Relaxed structures: CsKF2

In CsKF2, every K atom was replaced by Na, Ag or Tl. Each began in the structure of CsKF2, and the atoms and the lattice relaxed within its symmetry.

CsKF2 (P4/mmm), relaxed in r2SCAN+D3(BJ) (GPAW):
{"group": "P4/mmm", "cell": {"a": 4.047, "c": 5.703}, "sites": [["Cs", "1d", 0.5, 0.5, 0.5], ["F", "1b", 0, 0, 0.5], ["F", "1c", 0.5, 0.5, 0], ["K", "1a", 0, 0, 0]]}

CsNaF2 (P4/mmm), unstable to distortion according to a learned potential, relaxed in r2SCAN+D3(BJ) (GPAW):
{"group": "P4/mmm", "cell": {"a": 3.959, "c": 5.57}, "sites": [["Cs", "1d", 0.5, 0.5, 0.5], ["F", "1b", 0, 0, 0.5], ["F", "1c", 0.5, 0.5, 0], ["Na", "1a", 0, 0, 0]]}

CsNaF2 (P4/mmm), unstable to distortion according to a learned potential, relaxed in LDA (SIESTA):
{"group": "P4/mmm", "cell": {"a": 3.86, "c": 5.412}, "sites": [["Cs", "1d", 0.5, 0.5, 0.5], ["F", "1b", 0, 0, 0.5], ["F", "1c", 0.5, 0.5, 0], ["Na", "1a", 0, 0, 0]]}

CsAgF2 (P4/mmm), unstable to distortion according to a learned potential, relaxed in r2SCAN+D3(BJ) (GPAW):
{"group": "P4/mmm", "cell": {"a": 3.919, "c": 5.46}, "sites": [["Ag", "1a", 0, 0, 0], ["Cs", "1d", 0.5, 0.5, 0.5], ["F", "1b", 0, 0, 0.5], ["F", "1c", 0.5, 0.5, 0]]}

CsAgF2 (P4/mmm), unstable to distortion according to a learned potential, relaxed in LDA (SIESTA):
{"group": "P4/mmm", "cell": {"a": 3.809, "c": 5.298}, "sites": [["Ag", "1a", 0, 0, 0], ["Cs", "1d", 0.5, 0.5, 0.5], ["F", "1b", 0, 0, 0.5], ["F", "1c", 0.5, 0.5, 0]]}

CsTlF2 (P4/mmm), unstable to distortion according to a learned potential, relaxed in PBE (ABINIT):
{"group": "P4/mmm", "cell": {"a": 4.185, "c": 5.894}, "sites": [["Cs", "1d", 0.5, 0.5, 0.5], ["F", "1b", 0, 0, 0.5], ["F", "1c", 0.5, 0.5, 0], ["Tl", "1a", 0, 0, 0]]}

CsTlF2 (P4/mmm), unstable to distortion according to a learned potential, relaxed in r2SCAN+D3(BJ) (GPAW):
{"group": "P4/mmm", "cell": {"a": 4.087, "c": 5.764}, "sites": [["Cs", "1d", 0.5, 0.5, 0.5], ["F", "1b", 0, 0, 0.5], ["F", "1c", 0.5, 0.5, 0], ["Tl", "1a", 0, 0, 0]]}

CsTlF2 (P4/mmm), unstable to distortion according to a learned potential, relaxed in LDA (SIESTA):
{"group": "P4/mmm", "cell": {"a": 3.971, "c": 5.602}, "sites": [["Cs", "1d", 0.5, 0.5, 0.5], ["F", "1b", 0, 0, 0.5], ["F", "1c", 0.5, 0.5, 0], ["Tl", "1a", 0, 0, 0]]}

CsTlF2 (P4/mmm), held on the lattice of CsKF2, relaxed in PBEsol (VASP):
{"group": "P4/mmm", "cell": {"a": 4.042, "c": 5.694}, "sites": [["Cs", "1d", 0.5, 0.5, 0.5], ["F", "1b", 0, 0, 0.5], ["F", "1c", 0.5, 0.5, 0], ["Tl", "1a", 0, 0, 0]]}

CsTlF2 (P4/mmm), held on the lattice of CsKF2, relaxed in PBE (ABINIT):
{"group": "P4/mmm", "cell": {"a": 4.132, "c": 5.817}, "sites": [["Cs", "1d", 0.5, 0.5, 0.5], ["F", "1b", 0, 0, 0.5], ["F", "1c", 0.5, 0.5, 0], ["Tl", "1a", 0, 0, 0]]}

CsTlF2 (P4/mmm), held on the lattice of CsKF2, relaxed in r2SCAN+D3(BJ) (GPAW):
{"group": "P4/mmm", "cell": {"a": 4.047, "c": 5.703}, "sites": [["Cs", "1d", 0.5, 0.5, 0.5], ["F", "1b", 0, 0, 0.5], ["F", "1c", 0.5, 0.5, 0], ["Tl", "1a", 0, 0, 0]]}

CsTlF2 (P4/mmm), held on the lattice of CsKF2, relaxed in LDA (SIESTA):
{"group": "P4/mmm", "cell": {"a": 3.93, "c": 5.535}, "sites": [["Cs", "1d", 0.5, 0.5, 0.5], ["F", "1b", 0, 0, 0.5], ["F", "1c", 0.5, 0.5, 0], ["Tl", "1a", 0, 0, 0]]}
